Relaxed structures: ZrW2Mo

In ZrW2Mo at 10 GPa, every W atom was replaced by Ta or Re. Each began in the structure of ZrW2Mo, and the atoms and the lattice relaxed at 10 GPa within its symmetry.

ZrTa2Mo (P2/m), at 10 GPa, relaxed in PBE (Quantum ESPRESSO):
{"group": "P2/m", "cell": {"a": 2.895, "b": 4.595, "c": 5.414, "beta": 101.9}, "sites": [["Mo", "1a", 0, 0, 0], ["Ta", "2n", 0.2147, 0.5, 0.7628], ["Zr", "1g", 0.5, 0, 0.5]]}

ZrRe2Mo (P2/m), at 10 GPa, relaxed in PBE (Quantum ESPRESSO):
{"group": "P2/m", "cell": {"a": 2.753, "b": 4.481, "c": 5.228, "beta": 100.08}, "sites": [["Mo", "1a", 0, 0, 0], ["Re", "2n", 0.2467, 0.5, 0.7564], ["Zr", "1g", 0.5, 0, 0.5]]}
